Relaxed structures: V3Co7

Biaxial strain was applied to V3Co7 in the (100) plane. Positive strain is tensile. Indices refer to the conventional cell of the ordered crystal (C2/m). On the cubic axes of the simpler crystal in which V and Co aren't told apart, (100) is of the type {110}. The atoms and the rest of the lattice relaxed, so that the only stress is the imposed one.

V3Co7 (C2/m), relaxed in r2SCAN (VASP):
{"group": "C2/m", "cell": {"a": 12.747, "b": 3.497, "c": 4.941, "beta": 102.98}, "sites": [["Co", "2c", 0, 0, 0.5], ["Co", "4i", 0.0987, 0.5, 0.8048], ["Co", "4i", 0.1001, 0.5, 0.3085], ["Co", "4i", 0.2023, 0, 0.1124], ["V", "2a", 0, 0, 0], ["V", "4i", 0.1926, 0, 0.6205]]}

V3Co7 (C2/m), -1% biaxial strain in the (100) plane, relaxed in r2SCAN (VASP):
{"group": "C2/m", "cell": {"a": 12.834, "b": 3.462, "c": 4.892, "beta": 102.73}, "sites": [["Co", "2c", 0, 0, 0.5], ["Co", "4i", 0.0988, 0.5, 0.8049], ["Co", "4i", 0.0994, 0.5, 0.3069], ["Co", "4i", 0.2026, 0, 0.1134], ["V", "2a", 0, 0, 0], ["V", "4i", 0.1922, 0, 0.6185]]}

V3Co7 (C2/m), -1% biaxial strain in the (100) plane, relaxed in PBEsol (VASP):
{"group": "C2/m", "cell": {"a": 12.768, "b": 3.45, "c": 4.869, "beta": 102.57}, "sites": [["Co", "2c", 0, 0, 0.5], ["Co", "4i", 0.0992, 0.5, 0.8038], ["Co", "4i", 0.0993, 0.5, 0.3061], ["Co", "4i", 0.2023, 0, 0.1118], ["V", "2a", 0, 0, 0], ["V", "4i", 0.1921, 0, 0.6172]]}

V3Co7 (C2/m), -0.5% biaxial strain in the (100) plane, relaxed in r2SCAN (VASP):
{"group": "C2/m", "cell": {"a": 12.79, "b": 3.48, "c": 4.916, "beta": 102.85}, "sites": [["Co", "2c", 0, 0, 0.5], ["Co", "4i", 0.0987, 0.5, 0.8048], ["Co", "4i", 0.0997, 0.5, 0.3076], ["Co", "4i", 0.2025, 0, 0.1129], ["V", "2a", 0, 0, 0], ["V", "4i", 0.1924, 0, 0.6195]]}

V3Co7 (C2/m), -0.5% biaxial strain in the (100) plane, relaxed in PBEsol (VASP):
{"group": "C2/m", "cell": {"a": 12.724, "b": 3.467, "c": 4.894, "beta": 102.7}, "sites": [["Co", "2c", 0, 0, 0.5], ["Co", "4i", 0.0992, 0.5, 0.8037], ["Co", "4i", 0.0997, 0.5, 0.3068], ["Co", "4i", 0.2022, 0, 0.1114], ["V", "2a", 0, 0, 0], ["V", "4i", 0.1924, 0, 0.6182]]}

V3Co7 (C2/m), +0.5% biaxial strain in the (100) plane, relaxed in r2SCAN (VASP):
{"group": "C2/m", "cell": {"a": 12.705, "b": 3.515, "c": 4.966, "beta": 103.1}, "sites": [["Co", "2c", 0, 0, 0.5], ["Co", "4i", 0.0987, 0.5, 0.8047], ["Co", "4i", 0.1005, 0.5, 0.3094], ["Co", "4i", 0.2022, 0, 0.1119], ["V", "2a", 0, 0, 0], ["V", "4i", 0.1929, 0, 0.6215]]}

V3Co7 (C2/m), +0.5% biaxial strain in the (100) plane, relaxed in PBEsol (VASP):
{"group": "C2/m", "cell": {"a": 12.64, "b": 3.502, "c": 4.943, "beta": 102.94}, "sites": [["Co", "2c", 0, 0, 0.5], ["Co", "4i", 0.0991, 0.5, 0.8036], ["Co", "4i", 0.1004, 0.5, 0.3084], ["Co", "4i", 0.2019, 0, 0.1104], ["V", "2a", 0, 0, 0], ["V", "4i", 0.1928, 0, 0.6204]]}

V3Co7 (C2/m), +1% biaxial strain in the (100) plane, relaxed in r2SCAN (VASP):
{"group": "C2/m", "cell": {"a": 12.664, "b": 3.532, "c": 4.99, "beta": 103.21}, "sites": [["Co", "2c", 0, 0, 0.5], ["Co", "4i", 0.0986, 0.5, 0.8047], ["Co", "4i", 0.101, 0.5, 0.3104], ["Co", "4i", 0.202, 0, 0.1113], ["V", "2a", 0, 0, 0], ["V", "4i", 0.1931, 0, 0.6225]]}

V3Co7 (C2/m), +1% biaxial strain in the (100) plane, relaxed in PBEsol (VASP):
{"group": "C2/m", "cell": {"a": 12.6, "b": 3.52, "c": 4.967, "beta": 103.06}, "sites": [["Co", "2c", 0, 0, 0.5], ["Co", "4i", 0.0991, 0.5, 0.8035], ["Co", "4i", 0.1008, 0.5, 0.3093], ["Co", "4i", 0.2018, 0, 0.1099], ["V", "2a", 0, 0, 0], ["V", "4i", 0.1931, 0, 0.6215]]}

V3Co7 (C2/m), +1% biaxial strain in the (100) plane, other dimensions held, relaxed in r2SCAN (VASP):
{"group": "C2/m", "cell": {"a": 12.753, "b": 3.532, "c": 4.99, "beta": 103.1}, "sites": [["Co", "2c", 0, 0, 0.5], ["Co", "4i", 0.0986, 0.5, 0.8046], ["Co", "4i", 0.1006, 0.5, 0.3096], ["Co", "4i", 0.2022, 0, 0.1118], ["V", "2a", 0, 0, 0], ["V", "4i", 0.1928, 0, 0.622]]}

V3Co7 (C2/m), +1% biaxial strain in the (100) plane, other dimensions held, relaxed in PBEsol (VASP):
{"group": "C2/m", "cell": {"a": 12.688, "b": 3.52, "c": 4.967, "beta": 102.95}, "sites": [["Co", "2c", 0, 0, 0.5], ["Co", "4i", 0.0991, 0.5, 0.8034], ["Co", "4i", 0.1004, 0.5, 0.3086], ["Co", "4i", 0.2019, 0, 0.1103], ["V", "2a", 0, 0, 0], ["V", "4i", 0.1928, 0, 0.6209]]}
